Relaxed structures: WMoS2Se2

In WMoS2Se2, one S atom in 8 (next to 3 Mo) was replaced by Br or Te. All runs used one cell of 24 atoms, in which the atoms and the lattice relaxed.

Br substituting for S (next to 3 Mo) in WMoS2Se2 (P3m1), 1 in 8, spin-polarized, relaxed in PBE+D3(BJ) (VASP):
{"group": "P3m1", "cell": {"a": 6.438, "c": 12.526}, "sites": [["Br", "1a", 0, 0, 0.6005], ["Mo", "1c", "2/3", "1/3", 0.7437], ["Mo", "3d", 0.1705, 0.3409, 0.7433], ["S", "1c", "2/3", "1/3", 0.3817], ["S", "3d", 0.1672, 0.3344, 0.3812], ["S", "3d", 0.5005, 0.001, 0.621], ["Se", "1a", 0, 0, 0.877], ["Se", "1c", "2/3", "1/3", 0.1207], ["Se", "3d", 0.0011, 0.5006, 0.8814], ["Se", "3d", 0.1665, 0.3331, 0.1208], ["W", "1a", 0, 0, 0.2586], ["W", "3d", 0.5002, 0.0004, 0.2583]]}

Te substituting for S (next to 3 Mo) in WMoS2Se2 (P3m1), 1 in 8, relaxed in PBE+D3(BJ) (VASP):
{"group": "P3m1", "cell": {"a": 6.463, "c": 12.661}, "sites": [["Mo", "1c", "2/3", "1/3", 0.7466], ["Mo", "3d", 0.1698, 0.3395, 0.7473], ["S", "1c", "2/3", "1/3", 0.3777], ["S", "3d", 0.1676, 0.3351, 0.3768], ["S", "3d", 0.5001, 0.0001, 0.6262], ["Se", "1a", 0, 0, 0.8776], ["Se", "1c", "2/3", "1/3", 0.1201], ["Se", "3d", 0.1664, 0.3328, 0.1203], ["Se", "3d", 0.5009, 0.0017, 0.8823], ["Te", "1a", 0, 0, 0.5964], ["W", "1a", 0, 0, 0.2561], ["W", "3d", 0.5003, 0.0006, 0.2556]]}
